Relaxed structures: MnFeSSe

In a sheet of MnFeSSe, every Fe atom was replaced by Mg, Co, Ni or Cu. Each began in the structure of MnFeSSe, and the atoms and the in-plane lattice relaxed within its symmetry.

A sheet of MnMgSSe, spin-polarized, not the ground state, relaxed in PBEsol:
4
Lattice="0 4.2838 0 -4.3283 0 0 0 0 15.6525" pbc="T T F"
S -2.164 0 6.537
Mg 0 0 7.692
Mn -2.164 2.142 7.721
Se 0 2.142 9.098

A sheet of MnCoSSe, relaxed in PBEsol:
4
Lattice="0 3.6095 0 -3.5868 0 0 0 0 15.6715" pbc="T T F"
S -1.793 0 6.536
Co 0 0 7.718
Mn -1.793 1.805 7.7
Se 0 1.805 9.13

A sheet of MnNiSSe, relaxed in PBEsol:
4
Lattice="0 3.5745 0 -3.6108 0 0 0 0 15.6858" pbc="T T F"
S -1.805 0 6.508
Ni 0 0 7.711
Mn -1.805 1.787 7.719
Se 0 1.787 9.173

A sheet of MnCuSSe, spin-polarized, not the ground state, relaxed in PBEsol:
4
Lattice="0 3.9236 0 -3.8042 0 0 0 0 15.6601" pbc="T T F"
S -1.902 0 6.471
Mn -1.902 1.962 7.65
Cu 0 0 7.765
Se 0 1.962 9.177

A sheet of MnMgSSe, held on the lattice of MnFeSSe, spin-polarized, relaxed in PBEsol:
4
Lattice="0 3.7534 0 -3.5413 0 0 0 0 15.8504" pbc="T T F"
S -1.771 0 6.328
Mn -1.771 1.877 7.732
Mg 0 0 7.904
Se 0 1.877 9.506
